Monoclinic FeRu2Co5Ni2 from first principles

This crystal was built from Fe3Co5Ni2 (Cm; itself made from Co by substitution) by replacing 66.7% of the Fe by Ru in an ordered pattern.

How was it computed?
PBEsol: plane-wave DFT (VASP), gave the structure
MACE-MPA-0: machine-learned potential, relaxed for itself
r2SCAN: meta-GGA DFT (VASP), at the PBEsol geometry

Computing times, on virtual CPUs of a shared Intel Xeon server
Method | k-points | One run
PBEsol (VASP) | 13×6×13 | not given
r2SCAN (VASP) | 13×6×13 | not given
MACE-MPA-0 | n/a | under 1 s on 1 CPU
PBEsol+DMFT (w2dynamics) | 14×6×14 | 40 min on 16 CPUs
One run is the wall time to compute the 10-atom cell from scratch, at fixed geometry with those k-points, plus any analysis of its bands, orbitals and charges, which differs between methods. DMFT's k-points and times are for primitive cells, which can have fewer atoms, and one run covers its bands and all the iterations of its loop.

The density of states is a broadened average over interpolated bands, and can be 20% or more from the value at the Fermi level itself. The spins were started parallel, and another order may lie lower.

Where are the atoms?
The crystal is monoclinic (Cm). Its primitive cell in POSCAR format:
FeRu2Co5Ni2
1.0
0 2.5209 0
-1.547 0 5.7166
7.6361 -1.2604 -0.0538
Ru Fe Co Ni
2 1 5 2
Direct
0.7154 0.8148 0.4308
0.5158 0.2143 0.0316
0.1164 0.0189 0.2329
0.8826 0.9764 0.7652
0.3193 0.6152 0.6387
0.6851 0.3845 0.3702
0.0816 0.5841 0.1632
0.4842 0.7809 0.9684
0.2843 0.1879 0.5686
0.9152 0.4229 0.8304

What does the calculation predict?
Property | PBEsol | MACE-MPA-0 | r2SCAN
Formation energy (eV/atom) | 0.096 | 0.095 | n/a
Spin moment per atom (μB) | 0.93 | n/a | 1.35
Volume per atom (Å³) | 10.98 | 11.63 | n/a
Bulk modulus (GPa) | n/a | 200 | n/a
Density of states within 0.4 eV of E_F (states/eV per atom) | 1.34 | n/a | 0.95

It has no band gap in PBEsol. Dynamical mean-field theory (PBEsol+DMFT in w2dynamics; U = 7.3 eV and J = 0.88 eV on Co d; U = 6.6 eV and J = 0.82 eV on Fe d; U = 8.5 eV and J = 0.93 eV on Ni d; U = 4.7 eV and J = 0.62 eV on Ru d) describes the paramagnet at 600 K. Such results depend on U and J. The paramagnet is a metal whose quasiparticles are damped, so its mass enhancement is rough. It has a mass enhancement of 1.9 and unscreened d moments of up to 1.1 μB.

What is known of its stability?
At 0 K, MACE-MPA-0 finds no imaginary vibration at the zone centre. In PBEsol it is unstable against its elements.